TmFe9Cu2 (R-3m)

The starting structure is that of Mg2PrNi9 (R-3m), with Pr replaced by Tm, Ni replaced by Fe, and Mg replaced by Cu.

Method
VASP relaxed the atoms and the lattice in PBE, with PBE PAW potentials (Fe_pv, Cu, Tm_3), a 520 eV cutoff, Gaussian smearing of 0.1 eV and 7×7×7 k-points along the computed cell's own vectors. The spins are collinear and spin–orbit coupling is left out, so no moment has an orbital part. An atom's moment is the part within a sphere round it, so the atoms' moments needn't add up to the cell's. In a test, such moments on V to Ni lay typically 0.2 to 0.4 μB from measured ordered moments. In a test, a search of spin orders like the one below ended with antiparallel spins for three in four known antiferromagnets, and with parallel ones for seven in eight ferromagnets.

Computing times, on virtual CPUs of a shared Intel Xeon server
Method | k-points | Work | Runs | Total CPU time
PBE (VASP) | 7×7×7 | 1 cell of 12 atoms, relaxed | 7 | 43 h
A total includes any relaxation, mostly from another method's geometry, and further runs for band edges, spin states, other properties or references, whose cells and meshes can differ.

The 4f electrons of Tm are frozen in the core, as in Tm³⁺, so no computed moment includes theirs. By Hund's rules the free ion has 7 μB, from spin and orbit together, and a crystal's field can lower that. The PBE formation energy is against the pure elements, each relaxed by the same method, and has no fitted corrections. In a test on known compounds, such values lay typically 0.05 eV per atom from measured enthalpies, and over 0.18 in one case of ten.

Structure
The crystal is trigonal (R-3m). Its 12-atom cell in extended XYZ format, in Å:
12
Lattice="-4.8186 0 0 2.4093 -4.173 0 2.4093 1.391 7.7647" pbc="T T T"
Fe -2.409 0.024 2.038
Fe 2.409 -2.806 5.727
Fe 2.409 -1.391 7.756
Fe -1.184 -2.099 2.038
Fe -1.184 -0.683 5.727
Fe -2.409 -1.391 0.008
Fe 2.409 -1.391 3.882
Fe 1.184 -0.683 5.727
Fe 1.184 -2.099 2.038
Cu 0 -2.782 4.397
Cu 0 0 3.368
Tm 0 0 0

Spin moments in μB, without the 4f electrons of Tm, in the same order of atoms:
PBE: 2.04 2.04 2.24 2.04 2.04 2.24 1.73 2.04 2.04 0.10 0.10 −0.36

Results
Net spin moment of the 12-atom cell, without the 4f electrons of Tm: PBE gives 18.11 μB
Formation energy: PBE gives 0.117 eV/atom
Volume: PBE gives 13.01 Å³ per atom

In PBE the state given has antiparallel spins that don't cancel, and no gap or one of under 0.1 eV. Its spins started with sizes of 3 μB on Fe. The crystal was first relaxed from a start with parallel spins, and two other patterns of signs were then tried at that geometry. The first state is the one given. The nearest other had antiparallel spins that cancel, and lay 22 meV per atom of Fe above it. An order that wasn't tried may lie lower. The relaxation kept the symmetry of the atoms and their starting spins. Any distortions of under 0.02 Å were then averaged out.

As the formation energy is positive, the crystal is unstable against its elements in this method.